Relaxed structures: Cs2SiF6

In Cs2SiF6 at 5 GPa, every Si atom was replaced by Sn or Hf. Each began in the structure of Cs2SiF6, and the atoms and the lattice relaxed at 5 GPa within its symmetry.

Cs2SiF6 (Fm-3m), at 5 GPa, relaxed in PBE (CP2K):
{"group": "Fm-3m", "cell": {"a": 8.55}, "sites": [["Cs", "8c", 0.25, 0.25, 0.25], ["F", "24e", 0, 0, 0.2005], ["Si", "4a", 0, 0, 0]]}

Cs2SnF6 (Fm-3m), at 5 GPa, relaxed in PBEsol (VASP):
{"group": "Fm-3m", "cell": {"a": 8.545}, "sites": [["Cs", "8c", 0.25, 0.25, 0.25], ["F", "24e", 0, 0, 0.2318], ["Sn", "4a", 0, 0, 0]]}

Cs2HfF6 (Fm-3m), at 5 GPa, relaxed in PBEsol (VASP):
{"group": "Fm-3m", "cell": {"a": 8.569}, "sites": [["Cs", "8c", 0.25, 0.25, 0.25], ["F", "24e", 0, 0, 0.2313], ["Hf", "4a", 0, 0, 0]]}

Cs2HfF6 (Fm-3m), at 5 GPa, relaxed in PBE (CP2K):
{"group": "Fm-3m", "cell": {"a": 8.76}, "sites": [["Cs", "8c", 0.25, 0.25, 0.25], ["F", "24e", 0, 0, 0.2261], ["Hf", "4a", 0, 0, 0]]}
